SrCa2LaNi (P4/mmm)

The starting structure is a calculated one from the Alexandria database (agm001619281).

The geometry is from r2SCAN (our DFT code, 500 eV cutoff) under symmetry constraints. Values from the hybrid HSE06 (our DFT code) follow a separate relaxation.

Computing times, on virtual CPUs of a shared AMD EPYC server
Method | k-points | One run
r2SCAN (our DFT code) | 7×7×7 | 40 s on 1 CPU
MS-B86bl (VASP) | 7×7×7 | not given
r2SCAN+rVV10 (our DFT code) | 7×7×7 | 29 s on 1 CPU
HISS (our DFT code) | 6×6×6 | 61 s on 4 CPUs
HSE06 (our DFT code) | 6×6×6 | 54 s on 4 CPUs
PBEsol+DMFT (w2dynamics) | 6×6×6 | not given
One run is the wall time to compute the 5-atom cell from scratch, at fixed geometry with those k-points, plus any analysis of its bands, orbitals and charges, which differs between methods. DMFT's k-points and times are for primitive cells, which can have fewer atoms, and one run covers its bands and all the iterations of its loop.

The properties listed below are for a state with no moment on Ni. The plasma energy is the unscreened one, from the bands' slopes on the Fermi surface, which was sampled on a fine grid of its own, and not on the k-mesh. It is not the plasmon's energy, which is shifted by transitions between bands. Among metals that have been measured, Drude fits to optical data mostly come within 10% of such values for simple and noble metals. They are up to about 40% lower for transition metals and their compounds, and lower still for strongly correlated ones. The mean over directions is a root mean square. The product ρλ of resistivity and mean free path follows from the Fermi surface alone, which was sampled on a fine grid of its own, and not on the k-mesh. It assumes one mean free path λ for all electrons, and gives neither ρ nor λ by itself. The smaller it is, the less resistivity a thin film's or wire's surfaces add. As a guide to real films it is rough: among metals that have been measured, fits to resistivity against thickness match it for some, and are larger for most, at times tenfold. The mean over directions is a harmonic one, and can be far from the value in any one direction: here the values in the basal plane and along c differ by a factor of up to 1.7. HSE06 tends to make a metal's bands too wide and its moments too large, so a GGA is often nearer to measurement.

The crystal is tetragonal (P4/mmm). Its primitive cell in fractional coordinates:
a, b, c = 5.849, 5.849, 5.328 Å; α, β, γ = 90°, 90°, 90°
Ca 0 0.5 0.5
Ca 0.5 0 0.5
Ni 0.5 0.5 0.5
Sr 0 0 0
La 0.5 0.5 0

At 0 K, PBEsol in our DFT code finds an imaginary vibration in a supercell of 40 atoms, which may only come from too few k-points, though HSE06 finds no imaginary vibration at the zone centre.

Property | Method and value
Formation energy (eV/atom) | r2SCAN gives −0.070, HSE06 gives −0.087
Volume per atom (Å³) | r2SCAN gives 36.45, HSE06 gives 36.91
Drude plasma energy (mean over directions), in eV | r2SCAN gives 2.60
Resistivity times mean free path, ρλ (mean over directions), in 10⁻¹⁶ Ω m² | r2SCAN gives 29.7

It has no band gap in r2SCAN. It has none in HISS or HSE06 either. LDA in the program VASP disagrees on the volume per atom, giving 32.98 Å³. PBEsol in the program GPAW has no result, as it didn't converge within the allowed steps. Dynamical mean-field theory (PBEsol+DMFT in w2dynamics; U = 8.5 eV and J = 0.93 eV on Ni d; no 4f states) describes the paramagnet at 600 K. Such results depend on U and J. The paramagnet is a Fermi liquid. It has a mass enhancement of 1.0 and no large unscreened d moment.